MgBeGe2P3Sb (P1)

MgBeGe2P3Sb was built from Be2Ge2P3As (C2) by replacing As by Sb, then replacing 50% of the Be by Mg in an ordered pattern.

The geometry is from r2SCAN (VASP, 500 eV cutoff). Values from the hybrid HSE06 (VASP) and PBEsol (VASP) follow a separate relaxation.

Computing times, on virtual CPUs of a shared Intel Xeon server
Method | k-points | One run
r2SCAN (VASP) | 5×5×5 | 4.8 min on 2 CPUs
PBEsol (VASP) | 5×5×5 | 3.1 min on 1 CPU
r2SCAN+rVV10 (VASP) | 5×5×5 | 2.6 min on 2 CPUs
r2SCAN-L (VASP) | 5×5×5 | 2.9 min on 2 CPUs
revPBE0 (VASP) | 3×3×3 | 3.5 min on 8 CPUs
HSE06 (VASP) | 3×3×3 | 3.1 min on 16 CPUs
One run is the wall time to compute the 8-atom cell from scratch, at fixed geometry with those k-points, plus any analysis of its bands, orbitals and charges, which differs between methods. Semilocal runs correct the energies, forces and stresses of HSE06 (VASP) for a coarse k-mesh, and a single run's time leaves them out.

Spin-orbit coupling is left out of the properties listed below, though the crystal holds Sb. The formation energy's elemental references include orthorhombic P. The HSE06 k-mesh is coarse, which can put its gap about 0.05 eV off.

Method | Band gap (eV) | Formation energy (eV/atom) | Volume per atom (Å³) | Bulk modulus (GPa)
r2SCAN | 0.88 | −0.215 | 21.57 | 70
HSE06 | 1.31 | −0.206 | 21.42 | n/a
PBEsol | 0.53 | −0.140 | 21.33 | 68

In r2SCAN the gap is indirect; the valence edge is mainly P p and Sb p. revPBE0 typically makes a semiconductor's gap 0.6 eV too wide. The hybrid revPBE0 in the program VASP disagrees on the band gap, giving 2.00 eV.

At 0 K, PBEsol finds no imaginary vibration at the zone centre. Its r2SCAN energy of mixing from Be2Ge2P3Sb and Mg2Ge2P3Sb in the C2 structure is +40 meV/atom.

The crystal is triclinic (P1). Its primitive cell in POSCAR format:
MgBeGe2P3Sb
1.0
6.1316 -2.7171 -0.02
6.1869 2.8411 -0.0444
-2.469 -0.0467 5.0531
Mg Be P Ge Sb
1 1 3 2 1
Direct
0.1577 0.1213 0.8599
0.876 0.8529 0.1379
0.2231 0.7522 0.4678
0.9713 0.5435 0.7535
0.5183 0.9968 0.2681
0.6036 0.6549 0.3935
0.346 0.3971 0.6077
0.7495 0.2357 0.0115